Relaxed structures: LiNd2AgAs4

In LiNd2AgAs4, every As atom was replaced by P, Sb or Bi. Each began in the structure of LiNd2AgAs4, and the atoms and the lattice relaxed within its symmetry.

LiNd2AgP4 (P-4m2), held on the lattice of LiNd2AgAs4, spin-polarized, relaxed in PBE (VASP):
{"group": "P-4m2", "cell": {"a": 4.015, "c": 10.527}, "sites": [["Ag", "1a", 0, 0, 0], ["Li", "1b", 0.5, 0.5, 0], ["Nd", "2g", 0, 0.5, 0.2755], ["P", "1c", 0.5, 0.5, 0.5], ["P", "1d", 0, 0, 0.5], ["P", "2g", 0, 0.5, 0.8357]]}
